Relaxed structures: CdO

In CdO, a fraction x of the O atoms was replaced by S. Every composition used one cell of 12 atoms with 6 of these sites, and the atoms and the lattice relaxed.

CdO (P63mc), relaxed in HSE06 (VASP):
{"group": "P6_3mc", "cell": {"a": 3.647, "c": 5.731}, "sites": [["Cd", "2b", "1/3", "2/3", 0.9925], ["O", "2b", "1/3", "2/3", 0.6048]]}

Cd6SO5 (R3), relaxed in PBEsol (GPAW):
{"group": "R3", "cell": {"a": 6.409, "c": 17.354}, "sites": [["Cd", "3a", 0, 0, 0.3246], ["Cd", "3a", 0, 0, 0.6741], ["Cd", "3a", 0, 0, 0.9967], ["Cd", "9b", 0.0092, 0.3819, 0.1725], ["O", "3a", 0, 0, 0.454], ["O", "3a", 0, 0, 0.801], ["O", "9b", 0.0052, 0.3277, 0.6323], ["S", "3a", 0, 0, 0.1404]]}

Cd6SO5 (R3), relaxed in r2SCAN (VASP):
{"group": "R3", "cell": {"a": 6.477, "c": 17.479}, "sites": [["Cd", "3a", 0, 0, 0.158], ["Cd", "3a", 0, 0, 0.5077], ["Cd", "3a", 0, 0, 0.8292], ["Cd", "9b", 0.0093, 0.3821, 0.0057], ["O", "3a", 0, 0, 0.2877], ["O", "3a", 0, 0, 0.6349], ["O", "9b", 0.005, 0.3271, 0.4658], ["S", "3a", 0, 0, 0.9735]]}

Cd3S2O (Cc), relaxed in PBEsol (GPAW):
{"group": "Cc", "cell": {"a": 11.722, "b": 6.878, "c": 7.368, "beta": 121.26}, "sites": [["Cd", "4a", 0.0889, 0.113, 0.0342], ["Cd", "4a", 0.2261, 0.4486, 0.4653], ["Cd", "4a", 0.4284, 0.0742, 0.9717], ["O", "4a", 0.1201, 0.4229, 0.1126], ["S", "4a", 0.2803, 0.0953, 0.5778], ["S", "4a", 0.4536, 0.4028, 0.1303]]}

Cd3S2O (Cc), relaxed in r2SCAN (VASP):
{"group": "Cc", "cell": {"a": 11.837, "b": 6.965, "c": 7.428, "beta": 121.15}, "sites": [["Cd", "4a", 0.0895, 0.112, 0.0371], ["Cd", "4a", 0.2259, 0.4513, 0.4641], ["Cd", "4a", 0.4286, 0.0728, 0.9708], ["O", "4a", 0.1198, 0.4219, 0.112], ["S", "4a", 0.28, 0.0977, 0.5766], ["S", "4a", 0.4535, 0.4001, 0.1313]]}

Cd6S5O (R3), relaxed in PBEsol (GPAW):
{"group": "R3", "cell": {"a": 6.972, "c": 19.592}, "sites": [["Cd", "3a", 0, 0, 0.1827], ["Cd", "3a", 0, 0, 0.5116], ["Cd", "3a", 0, 0, 0.8297], ["Cd", "9b", 0.0376, 0.6766, 0.0002], ["O", "3a", 0, 0, 0.2962], ["S", "3a", 0, 0, 0.6382], ["S", "3a", 0, 0, 0.9589], ["S", "9b", 0.0013, 0.6566, 0.7958]]}

Cd6S5O (R3), relaxed in r2SCAN (VASP):
{"group": "R3", "cell": {"a": 7.053, "c": 19.796}, "sites": [["Cd", "3a", 0, 0, 0.1628], ["Cd", "3a", 0, 0, 0.5162], ["Cd", "3a", 0, 0, 0.8449], ["Cd", "9b", 0.0382, 0.6768, 0.3335], ["O", "3a", 0, 0, 0.6297], ["S", "3a", 0, 0, 0.2923], ["S", "3a", 0, 0, 0.9715], ["S", "9b", 0.0014, 0.6565, 0.1292]]}

CdS (P63mc), relaxed in HSE06 (VASP):
{"group": "P6_3mc", "cell": {"a": 4.177, "c": 6.785}, "sites": [["Cd", "2b", "1/3", "2/3", 0.9872], ["S", "2b", "1/3", "2/3", 0.6101]]}
